Computed properties of Au2CdGeSe2Te2 (C2)

This crystal was built from Cu2CdGeSe2Te2 (C2) by replacing Cu by Au.

Method
Our DFT code relaxed the cell in PBEsol, with our DFT code's soft PAW datasets, plane waves to 420 eV, Gaussian smearing of 0.1 eV. That geometry also served for the hybrid HSE06 (our DFT code) and r2SCAN (VASP).

Computing times, on virtual CPUs of a shared Intel Xeon server
Method | k-points | One run
PBEsol (our DFT code) | 8×8×8 | 3.6 min on 2 CPUs
r2SCAN (VASP) | 8×8×8 | not given
HSE06 (our DFT code) | 8×8×8 | 4.5 min on 16 CPUs
One run is the wall time to compute the 8-atom cell from scratch, at fixed geometry with those k-points, plus any analysis of its bands, orbitals and charges, which differs between methods.

Spin-orbit coupling is left out of the properties listed below, though the crystal holds Te.

Structure
data_Au2CdGeSe2Te2
_symmetry_space_group_name_H-M 'C2'
_symmetry_Int_Tables_number 5
_cell_length_a 12.888
_cell_length_b 6.071
_cell_length_c 6.196
_cell_angle_alpha 90
_cell_angle_beta 116.62
_cell_angle_gamma 90
loop_
_atom_site_label
_atom_site_fract_x
_atom_site_fract_y
_atom_site_fract_z
Au1 0.2318 0.9221 0.2609
Ge1 0 0.0642 0.5
Se1 0.1215 0.2537 0.3526
Cd1 0 0.5604 0
Te1 0.3614 0.2758 0.1806

Properties
Band gap (eV): PBEsol gives 0.32, HSE06 gives 0.85, r2SCAN gives 0.55
Formation energy (eV/atom): PBEsol gives −0.111
Volume per atom (Å³): PBEsol gives 27.09

In PBEsol the gap is nearly direct; the valence edge is mainly Te p, Se p and Au d. The machine-learned potential SevenNet-l3i5 has no result, as it relaxes the crystal to another structure.